Relaxed structures: PdNiSn2

Films of PdNiSn2 with (10-10) faces were cut to different thicknesses. Each has the bulk's composition, and bare surfaces. The in-plane lattice was held at the bulk's, and all atoms relaxed.

The (10-10) surface of PdNiSn2 (P-3m1), 3.5 Å film, relaxed in r2SCAN:
4
Lattice="4.0172 0 0 0 5.304 0 0 0 15.309" pbc="T T F"
Sn 0 1.218 6.768
Ni 2.009 0 7.655
Pd 2.009 2.652 7.655
Sn 0 4.086 8.541

The (10-10) surface of PdNiSn2 (P-3m1), 3.5 Å film, relaxed in PBEsol:
4
Lattice="3.9994 0 0 0 5.263 0 0 0 15.309" pbc="T T F"
Sn 0 1.212 6.757
Ni 2 0 7.655
Pd 2 2.632 7.655
Sn 0 4.051 8.552

The (10-10) surface of PdNiSn2 (P-3m1), 6.9 Å film, relaxed in r2SCAN:
8
Lattice="4.0172 0 0 0 5.304 0 0 0 18.7726" pbc="T T F"
Sn 0 1.101 6.704
Pd 2.009 2.614 7.678
Ni 2.009 5.293 7.797
Sn 0 4.028 8.745
Sn 2.009 1.276 10.027
Ni 0 0.011 10.976
Pd 0 2.69 11.094
Sn 2.009 4.203 12.069

The (10-10) surface of PdNiSn2 (P-3m1), 6.9 Å film, relaxed in PBEsol:
8
Lattice="3.9994 0 0 0 5.263 0 0 0 18.7726" pbc="T T F"
Sn 0 1.099 6.725
Pd 2 2.603 7.667
Ni 2 5.241 7.787
Sn 0 3.99 8.768
Sn 2 1.273 10.005
Ni 0 0.022 10.986
Pd 0 2.66 11.106
Sn 2 4.164 12.047

The (10-10) surface of PdNiSn2 (P-3m1), 10.4 Å film, relaxed in r2SCAN:
12
Lattice="4.0172 0 0 0 5.304 0 0 0 22.2362" pbc="T T F"
Sn 0 1.163 6.612
Pd 2.009 2.648 7.65
Ni 2.009 5.295 7.693
Sn 0 4.07 8.787
Sn 2.009 1.215 9.934
Ni 0 0 11.118
Pd 0 2.652 11.118
Sn 2.009 4.089 12.302
Sn 0 1.234 13.45
Ni 2.009 0.009 14.543
Pd 2.009 2.656 14.587
Sn 0 4.141 15.624

The (10-10) surface of PdNiSn2 (P-3m1), 10.4 Å film, relaxed in PBEsol:
12
Lattice="3.9994 0 0 0 5.263 0 0 0 22.2362" pbc="T T F"
Sn 0 1.157 6.645
Pd 2 2.634 7.645
Ni 2 5.247 7.699
Sn 0 4.027 8.803
Sn 2 1.215 9.933
Ni 0 0 11.118
Pd 0 2.632 11.118
Sn 2 4.048 12.303
Sn 0 1.236 13.433
Ni 2 0.016 14.537
Pd 2 2.629 14.591
Sn 0 4.106 15.591
